Relaxed structures: BaRhZn2

Films of BaRhZn2 with (11-20) faces were cut to different thicknesses. Each has the bulk's composition, and bare surfaces. Indices refer to the conventional cell of the ordered crystal (R3m). The in-plane lattice was held at the bulk's, and all atoms relaxed.

The (11-20) surface of BaRhZn2 (R3m), 4.4 Å film, relaxed in PBEsol:
8
Lattice="7.4867 0.0115 0 -2.4126 5.5861 0 0 0 15.1793" pbc="T T F"
Zn 6.386 1.945 6.299
Ba 3.147 3.373 6.303
Zn 0.104 5.02 6.325
Rh 4.473 0.665 7.087
Rh -0.476 3.452 8.093
Ba 0.61 0.574 8.876
Zn 5.054 2.232 8.854
Zn 1.436 4.732 8.88

The (11-20) surface of BaRhZn2 (R3m), 4.4 Å film, relaxed in r2SCAN:
8
Lattice="7.5952 -0.0421 0 -2.4877 5.6765 0 0 0 15.1793" pbc="T T F"
Zn 6.435 1.881 6.318
Ba 3.219 3.444 6.265
Zn 0.075 5.084 6.328
Rh 4.507 0.636 7.119
Rh -0.535 3.495 8.061
Ba 0.666 0.627 8.915
Zn 5.117 2.225 8.852
Zn 1.394 4.74 8.861

The (11-20) surface of BaRhZn2 (R3m), 6.5 Å film, relaxed in PBEsol:
12
Lattice="7.4867 0.0115 0 -2.4126 5.5861 0 0 0 17.3587" pbc="T T F"
Ba 2.812 2.894 6.115
Zn -1.066 2.526 6.508
Rh 4.621 0.806 6.601
Zn 0.253 4.819 6.572
Ba 0.102 0.178 8.679
Zn 4.999 2.121 8.679
Rh -0.162 3.414 8.679
Zn 1.694 5.168 8.679
Rh 4.621 0.806 10.757
Zn 0.253 4.819 10.787
Zn -1.066 2.526 10.851
Ba 2.812 2.894 11.244

The (11-20) surface of BaRhZn2 (R3m), 6.5 Å film, relaxed in r2SCAN:
12
Lattice="7.5952 -0.0421 0 -2.4877 5.6765 0 0 0 17.3587" pbc="T T F"
Ba 2.849 2.893 6.049
Zn -1.109 2.569 6.507
Rh 4.668 0.798 6.604
Zn 0.248 4.858 6.57
Ba 0.11 0.203 8.679
Zn 5.062 2.107 8.679
Rh -0.225 3.485 8.679
Zn 1.666 5.229 8.679
Rh 4.668 0.798 10.755
Zn 0.248 4.858 10.789
Zn -1.109 2.569 10.852
Ba 2.849 2.893 11.31

The (11-20) surface of BaRhZn2 (R3m), 8.7 Å film, relaxed in PBEsol:
16
Lattice="7.4867 0.0115 0 -2.4126 5.5861 0 0 0 19.538" pbc="T T F"
Ba 2.751 2.861 6.149
Zn -1.106 2.604 6.475
Zn 0.277 4.87 6.54
Rh 4.651 0.836 6.656
Ba 0.063 0.057 8.538
Rh -0.093 3.398 8.61
Zn 1.599 5.286 8.746
Zn 5.105 2.068 8.759
Zn -0.938 2.488 10.792
Zn 0.156 4.856 10.779
Rh 4.857 0.611 10.928
Ba 2.601 2.856 11
Rh -0.298 3.624 12.882
Zn 5.227 2.082 12.998
Zn 1.431 5.403 13.063
Ba 0.214 0.063 13.389

The (11-20) surface of BaRhZn2 (R3m), 8.7 Å film, relaxed in r2SCAN:
16
Lattice="7.5952 -0.0421 0 -2.4877 5.6765 0 0 0 19.538" pbc="T T F"
Ba 2.79 2.848 6.055
Zn -1.138 2.647 6.468
Zn 0.283 4.903 6.527
Rh 4.705 0.831 6.647
Ba 0.063 0.068 8.512
Rh -0.154 3.47 8.614
Zn 1.564 5.356 8.738
Zn 5.169 2.051 8.753
Zn -0.99 2.539 10.8
Zn 0.128 4.911 10.785
Rh 4.887 0.611 10.924
Ba 2.617 2.885 11.026
Rh -0.337 3.69 12.891
Zn 5.324 2.044 13.011
Zn 1.416 5.465 13.07
Ba 0.236 0.031 13.483
